Crystal record: AuAgIn (R3m)

The starting structure is that of Ag (R-3m), with 1/3 of the Ag replaced by Au and 1/3 of the Ag replaced by In in one ordered arrangement.

The geometry is from PBE (VASP, 450 eV cutoff) under symmetry constraints. Values from the machine-learned potential PET-OMat-S follow a separate relaxation.

Computing times, on virtual CPUs of a shared server
Method | k-points | One run
PBE (VASP) | 14×14×14 | 3.4 min on 1 CPU
rSCAN (VASP) | 14×14×14 | 3 min on 4 CPUs
PET-OMat-S | n/a | under 1 s on 1 CPU
One run is the wall time to compute the 3-atom cell from scratch, at fixed geometry with those k-points, plus any analysis of its bands, orbitals and charges, which differs between methods.

The plasma energy is the unscreened one, from the bands' slopes on the Fermi surface, which was sampled on a fine grid of its own, and not on the k-mesh. It is not the plasmon's energy, which is shifted by transitions between bands. Among metals that have been measured, Drude fits to optical data mostly come within 10% of such values for simple and noble metals. They are up to about 40% lower for transition metals and their compounds, and lower still for strongly correlated ones. The mean over directions is a root mean square. Spin-orbit coupling can matter with Au: in tests on metals with 5d elements, it lowered the plasma energy by 5% typically and 17% at most. The product ρλ of resistivity and mean free path follows from the Fermi surface alone, which was sampled on a fine grid of its own, and not on the k-mesh. It assumes one mean free path λ for all electrons, and gives neither ρ nor λ by itself. The smaller it is, the less resistivity a thin film's or wire's surfaces add. As a guide to real films it is rough: among metals that have been measured, fits to resistivity against thickness match it for some, and are larger for most, at times tenfold. The mean over directions is a harmonic one. Spin-orbit coupling can matter with Au: in tests on W and Pt, it raised ρλ by 10 to 25%.

The crystal is trigonal, R3m (No. 160, hexagonal axes), with a = 3.182 Å, c = 20.620 Å. Its sites are Ag 3a (0, 0, 0.0019); In 3a (0, 0, 0.2211); Au 3a (0, 0, 0.7770).

Property | PBE | PET-OMat-S
Formation energy (eV/atom) | −0.008 | −0.039
Volume per atom (Å³) | 20.09 | 20.23
Drude plasma energy (mean over directions), in eV | 7.61 | n/a
Resistivity times mean free path, ρλ (mean over directions), in 10⁻¹⁶ Ω m² | 10.2 | n/a

It has no band gap in PBE.

At 0 K, PET-OMat-S finds no imaginary vibration in a supercell of 12 atoms.